Relaxed structures: Ag2TlBiCl6

Biaxial strain was applied to Ag2TlBiCl6 in the (0001) plane. Positive strain is tensile. Indices refer to the conventional cell of the ordered crystal (R3). The atoms and the rest of the lattice relaxed, so that the only stress is the imposed one.

Ag2TlBiCl6 (R3), relaxed in vdW-DF3-opt1 (Quantum ESPRESSO):
{"group": "R3", "cell": {"a": 7.091, "c": 18.689}, "sites": [["Ag", "3a", 0, 0, 0.2794], ["Ag", "3a", 0, 0, 0.8043], ["Bi", "3a", 0, 0, 0.4798], ["Cl", "9b", 0.0055, 0.3475, 0.5503], ["Cl", "9b", 0.0132, 0.5886, 0.0533], ["Tl", "3a", 0, 0, 0.0061]]}

Ag2TlBiCl6 (R3), relaxed in r2SCAN+SOC (our DFT code):
{"group": "R3", "cell": {"a": 7.161, "c": 19.137}, "sites": [["Ag", "3a", 0, 0, 0.2805], ["Ag", "3a", 0, 0, 0.8048], ["Bi", "3a", 0, 0, 0.4792], ["Cl", "9b", 0.0028, 0.3459, 0.5494], ["Cl", "9b", 0.0172, 0.5935, 0.0556], ["Tl", "3a", 0, 0, 0.001]]}

Ag2TlBiCl6 (R3), +1% biaxial strain in the (0001) plane, relaxed in r2SCAN (our DFT code):
{"group": "R3", "cell": {"a": 7.227, "c": 18.893}, "sites": [["Ag", "3a", 0, 0, 0.2782], ["Ag", "3a", 0, 0, 0.8037], ["Bi", "3a", 0, 0, 0.4799], ["Cl", "9b", 0.0039, 0.3455, 0.5494], ["Cl", "9b", 0.0198, 0.5955, 0.0559], ["Tl", "3a", 0, 0, 0.0028]]}

Ag2TlBiCl6 (R3), +1% biaxial strain in the (0001) plane, relaxed in PBEsol (our DFT code):
{"group": "R3", "cell": {"a": 7.121, "c": 18.635}, "sites": [["Ag", "3a", 0, 0, 0.28], ["Ag", "3a", 0, 0, 0.8033], ["Bi", "3a", 0, 0, 0.4811], ["Cl", "9b", 0.0032, 0.3501, 0.5495], ["Cl", "9b", 0.0174, 0.5941, 0.0555], ["Tl", "3a", 0, 0, 0.0014]]}

Ag2TlBiCl6 (R3), +1% biaxial strain in the (0001) plane, relaxed in vdW-DF3-opt1 (Quantum ESPRESSO):
{"group": "R3", "cell": {"a": 7.16, "c": 18.36}, "sites": [["Ag", "3a", 0, 0, 0.1979], ["Ag", "3a", 0, 0, 0.7242], ["Bi", "3a", 0, 0, 0.5189], ["Cl", "9b", 0.0167, 0.3417, 0.7825], ["Cl", "9b", 0.0913, 0.7414, 0.2798], ["Tl", "3a", 0, 0, 0.9913]]}

Ag2TlBiCl6 (R3), +1% biaxial strain in the (0001) plane, relaxed in r2SCAN+SOC (our DFT code):
{"group": "R3", "cell": {"a": 7.233, "c": 18.844}, "sites": [["Ag", "3a", 0, 0, 0.1967], ["Ag", "3a", 0, 0, 0.7224], ["Bi", "3a", 0, 0, 0.5198], ["Cl", "9b", 0.0146, 0.3382, 0.7837], ["Cl", "9b", 0.0906, 0.7371, 0.2774], ["Tl", "3a", 0, 0, 0.9973]]}

Ag2TlBiCl6 (R3), +2% biaxial strain in the (0001) plane, relaxed in r2SCAN (our DFT code):
{"group": "R3", "cell": {"a": 7.299, "c": 18.601}, "sites": [["Ag", "3a", 0, 0, 0.2753], ["Ag", "3a", 0, 0, 0.8023], ["Bi", "3a", 0, 0, 0.4809], ["Cl", "9b", 0.0055, 0.3473, 0.5497], ["Cl", "9b", 0.0228, 0.5986, 0.0562], ["Tl", "3a", 0, 0, 0.0045]]}

Ag2TlBiCl6 (R3), +2% biaxial strain in the (0001) plane, relaxed in PBEsol (our DFT code):
{"group": "R3", "cell": {"a": 7.191, "c": 18.345}, "sites": [["Ag", "3a", 0, 0, 0.1982], ["Ag", "3a", 0, 0, 0.723], ["Bi", "3a", 0, 0, 0.5179], ["Cl", "9b", 0.0183, 0.3381, 0.7836], ["Cl", "9b", 0.0899, 0.7364, 0.2775], ["Tl", "3a", 0, 0, 0.997]]}

Ag2TlBiCl6 (R3), +2% biaxial strain in the (0001) plane, relaxed in vdW-DF3-opt1 (Quantum ESPRESSO):
{"group": "R3", "cell": {"a": 7.231, "c": 18.011}, "sites": [["Ag", "3a", 0, 0, 0.2716], ["Ag", "3a", 0, 0, 0.7998], ["Bi", "3a", 0, 0, 0.4825], ["Cl", "9b", 0.0083, 0.3225, 0.8846], ["Cl", "9b", 0.0198, 0.5955, 0.0537], ["Tl", "3a", 0, 0, 0.0115]]}

Ag2TlBiCl6 (R3), +2% biaxial strain in the (0001) plane, relaxed in r2SCAN+SOC (our DFT code):
{"group": "R3", "cell": {"a": 7.304, "c": 18.55}, "sites": [["Ag", "3a", 0, 0, 0.198], ["Ag", "3a", 0, 0, 0.7255], ["Bi", "3a", 0, 0, 0.5189], ["Cl", "9b", 0.0166, 0.3398, 0.7834], ["Cl", "9b", 0.0907, 0.7341, 0.2771], ["Tl", "3a", 0, 0, 0.9957]]}

Ag2TlBiCl6 (R3), +3% biaxial strain in the (0001) plane, relaxed in r2SCAN (our DFT code):
{"group": "R3", "cell": {"a": 7.371, "c": 18.309}, "sites": [["Ag", "3a", 0, 0, 0.1989], ["Ag", "3a", 0, 0, 0.7279], ["Bi", "3a", 0, 0, 0.5182], ["Cl", "9b", 0.0157, 0.34, 0.7835], ["Cl", "9b", 0.0908, 0.7317, 0.2768], ["Tl", "3a", 0, 0, 0.9937]]}

Ag2TlBiCl6 (R3), +3% biaxial strain in the (0001) plane, relaxed in PBEsol (our DFT code):
{"group": "R3", "cell": {"a": 7.262, "c": 18.055}, "sites": [["Ag", "3a", 0, 0, 0.2739], ["Ag", "3a", 0, 0, 0.8006], ["Bi", "3a", 0, 0, 0.4831], ["Cl", "9b", 0.0059, 0.353, 0.5499], ["Cl", "9b", 0.0226, 0.5997, 0.0562], ["Tl", "3a", 0, 0, 0.0046]]}

Ag2TlBiCl6 (R3), +3% biaxial strain in the (0001) plane, relaxed in vdW-DF3-opt1 (Quantum ESPRESSO):
{"group": "R3", "cell": {"a": 7.301, "c": 17.655}, "sites": [["Ag", "3a", 0, 0, 0.2023], ["Ag", "3a", 0, 0, 0.7329], ["Bi", "3a", 0, 0, 0.5161], ["Cl", "9b", 0.0212, 0.3458, 0.7816], ["Cl", "9b", 0.0904, 0.7342, 0.2793], ["Tl", "3a", 0, 0, 0.9856]]}

Ag2TlBiCl6 (R3), +3% biaxial strain in the (0001) plane, relaxed in r2SCAN+SOC (our DFT code):
{"group": "R3", "cell": {"a": 7.376, "c": 18.255}, "sites": [["Ag", "3a", 0, 0, 0.2711], ["Ag", "3a", 0, 0, 0.8009], ["Bi", "3a", 0, 0, 0.482], ["Cl", "9b", 0.0078, 0.3517, 0.5502], ["Cl", "9b", 0.0261, 0.6023, 0.0567], ["Tl", "3a", 0, 0, 0.006]]}

Ag2TlBiCl6 (R3), +3% biaxial strain in the (0001) plane, other dimensions held, relaxed in r2SCAN (our DFT code):
{"group": "R3", "cell": {"a": 7.371, "c": 19.177}, "sites": [["Ag", "3a", 0, 0, 0.1968], ["Ag", "3a", 0, 0, 0.726], ["Bi", "3a", 0, 0, 0.5202], ["Cl", "9b", 0.0127, 0.3375, 0.7841], ["Cl", "9b", 0.0911, 0.732, 0.2744], ["Tl", "3a", 0, 0, 0.0009]]}

Ag2TlBiCl6 (R3), +3% biaxial strain in the (0001) plane, other dimensions held, relaxed in PBEsol (our DFT code):
{"group": "R3", "cell": {"a": 7.262, "c": 18.922}, "sites": [["Ag", "3a", 0, 0, 0.275], ["Ag", "3a", 0, 0, 0.8023], ["Bi", "3a", 0, 0, 0.4811], ["Cl", "9b", 0.0038, 0.3504, 0.5495], ["Cl", "9b", 0.023, 0.5995, 0.0587], ["Tl", "3a", 0, 0, 0.9977]]}

Ag2TlBiCl6 (R3), +3% biaxial strain in the (0001) plane, other dimensions held, relaxed in vdW-DF3-opt1 (Quantum ESPRESSO):
{"group": "R3", "cell": {"a": 7.301, "c": 18.696}, "sites": [["Ag", "3a", 0, 0, 0.2739], ["Ag", "3a", 0, 0, 0.801], ["Bi", "3a", 0, 0, 0.4815], ["Cl", "9b", 0.0061, 0.3489, 0.55], ["Cl", "9b", 0.0224, 0.5989, 0.0568], ["Tl", "3a", 0, 0, 0.0036]]}

Ag2TlBiCl6 (R3), +3% biaxial strain in the (0001) plane, other dimensions held, relaxed in r2SCAN+SOC (our DFT code):
{"group": "R3", "cell": {"a": 7.376, "c": 19.135}, "sites": [["Ag", "3a", 0, 0, 0.2725], ["Ag", "3a", 0, 0, 0.8034], ["Bi", "3a", 0, 0, 0.4797], ["Cl", "9b", 0.0055, 0.3491, 0.5497], ["Cl", "9b", 0.026, 0.6015, 0.0591], ["Tl", "3a", 0, 0, 0.9984]]}
